Relaxed structures: AgGaAl5

One point defect at a time was put into AgGaAl5: Ga vacancy; Ag vacancy; Al interstitial. The perfect cell has 28 atoms. Its lattice was held, and the atoms relaxed.

AgGaAl5 (P4/mmm), relaxed in PBEsol (VASP):
{"group": "P4/mmm", "cell": {"a": 3.975, "c": 7.748}, "sites": [["Ag", "1a", 0, 0, 0], ["Al", "1d", 0.5, 0.5, 0.5], ["Al", "4i", 0, 0.5, 0.2314], ["Ga", "1b", 0, 0, 0.5]]}

AgGaAl5 (P4/mmm), relaxed in rMS-RPBEl (VASP):
{"group": "P4/mmm", "cell": {"a": 4.004, "c": 7.803}, "sites": [["Ag", "1a", 0, 0, 0], ["Al", "1d", 0.5, 0.5, 0.5], ["Al", "4i", 0, 0.5, 0.2306], ["Ga", "1b", 0, 0, 0.5]]}

A neutral Ga vacancy in AgGaAl5 (P4/mmm), 28-atom cell, relaxed in r2SCAN (VASP):
{"group": "I4/mmm", "cell": {"a": 7.898, "c": 15.655}, "sites": [["Ag", "4d", 0, 0.5, 0.25], ["Ag", "4e", 0, 0, 0.2488], ["Al", "8h", 0.2418, 0.2418, 0], ["Al", "16n", 0, 0.2487, 0.1311], ["Al", "16n", 0, 0.2502, 0.3669], ["Ga", "2b", 0, 0, 0.5], ["Ga", "4c", 0, 0.5, 0]]}

A neutral Ga vacancy in AgGaAl5 (P4/mmm), 28-atom cell, relaxed in PBEsol (VASP):
{"group": "I4/mmm", "cell": {"a": 7.951, "c": 15.496}, "sites": [["Ag", "4d", 0, 0.5, 0.25], ["Ag", "4e", 0, 0, 0.2487], ["Al", "8h", 0.2416, 0.2416, 0], ["Al", "16n", 0, 0.2488, 0.133], ["Al", "16n", 0, 0.2502, 0.3653], ["Ga", "2b", 0, 0, 0.5], ["Ga", "4c", 0, 0.5, 0]]}

A neutral Ga vacancy in AgGaAl5 (P4/mmm), 28-atom cell, relaxed in rMS-RPBEl (VASP):
{"group": "I4/mmm", "cell": {"a": 8.009, "c": 15.606}, "sites": [["Ag", "4d", 0, 0.5, 0.25], ["Ag", "4e", 0, 0, 0.2495], ["Al", "8h", 0.2393, 0.2393, 0], ["Al", "16n", 0, 0.2476, 0.1334], ["Al", "16n", 0, 0.2502, 0.3653], ["Ga", "2b", 0, 0, 0.5], ["Ga", "4c", 0, 0.5, 0]]}

A neutral Ag vacancy in AgGaAl5 (P4/mmm), 28-atom cell, relaxed in r2SCAN (VASP):
{"group": "I4/mmm", "cell": {"a": 7.898, "c": 15.655}, "sites": [["Ag", "2b", 0, 0, 0.5], ["Ag", "4c", 0, 0.5, 0], ["Al", "8f", 0.25, 0.25, 0.25], ["Al", "16n", 0, 0.245, 0.1128], ["Al", "16n", 0, 0.2507, 0.3816], ["Ga", "4d", 0, 0.5, 0.25], ["Ga", "4e", 0, 0, 0.2468]]}

A neutral Ag vacancy in AgGaAl5 (P4/mmm), 28-atom cell, relaxed in PBEsol (VASP):
{"group": "I4/mmm", "cell": {"a": 7.951, "c": 15.496}, "sites": [["Ag", "2b", 0, 0, 0.5], ["Ag", "4c", 0, 0.5, 0], ["Al", "8f", 0.25, 0.25, 0.25], ["Al", "16n", 0, 0.2422, 0.1073], ["Al", "16n", 0, 0.251, 0.383], ["Ga", "4d", 0, 0.5, 0.25], ["Ga", "4e", 0, 0, 0.2445]]}

A neutral Ag vacancy in AgGaAl5 (P4/mmm), 28-atom cell, relaxed in rMS-RPBEl (VASP):
{"group": "I4/mmm", "cell": {"a": 8.009, "c": 15.606}, "sites": [["Ag", "2b", 0, 0, 0.5], ["Ag", "4c", 0, 0.5, 0], ["Al", "8f", 0.25, 0.25, 0.25], ["Al", "16n", 0, 0.2408, 0.1063], ["Al", "16n", 0, 0.2511, 0.3834], ["Ga", "4d", 0, 0.5, 0.25], ["Ga", "4e", 0, 0, 0.2458]]}

A neutral Al interstitial in AgGaAl5 (P4/mmm), 28-atom cell, relaxed in r2SCAN (VASP):
{"group": "Fmm2", "cell": {"a": 11.17, "b": 15.655, "c": 11.17}, "sites": [["Ag", "4a", 0, 0, 0.2367], ["Ag", "4a", 0, 0, 0.4964], ["Ag", "8d", 0.2428, 0, 0.7414], ["Al", "4a", 0, 0, 0.9892], ["Al", "8b", 0.25, 0.25, 0.4903], ["Al", "8c", 0, 0.2463, 0.7417], ["Al", "16e", 0.125, 0.1182, 0.6156], ["Al", "16e", 0.1262, 0.121, 0.368], ["Al", "16e", 0.1262, 0.1177, 0.8676], ["Al", "16e", 0.1282, 0.122, 0.1152], ["Ga", "8b", 0.25, 0.25, 0.2408], ["Ga", "8c", 0, 0.2489, 0.9916]]}

A neutral Al interstitial in AgGaAl5 (P4/mmm), 28-atom cell, relaxed in PBEsol (VASP):
{"group": "Fmm2", "cell": {"a": 11.244, "b": 15.496, "c": 11.244}, "sites": [["Ag", "4a", 0, 0, 0.2363], ["Ag", "4a", 0, 0, 0.4925], ["Ag", "8d", 0.2465, 0, 0.7422], ["Al", "4a", 0, 0, 0.9915], ["Al", "8b", 0.25, 0.25, 0.4905], ["Al", "8c", 0, 0.245, 0.7412], ["Al", "16e", 0.1247, 0.1144, 0.6158], ["Al", "16e", 0.1262, 0.1153, 0.8673], ["Al", "16e", 0.1266, 0.12, 0.3688], ["Al", "16e", 0.1291, 0.1215, 0.1149], ["Ga", "8b", 0.25, 0.25, 0.241], ["Ga", "8c", 0, 0.2492, 0.9914]]}
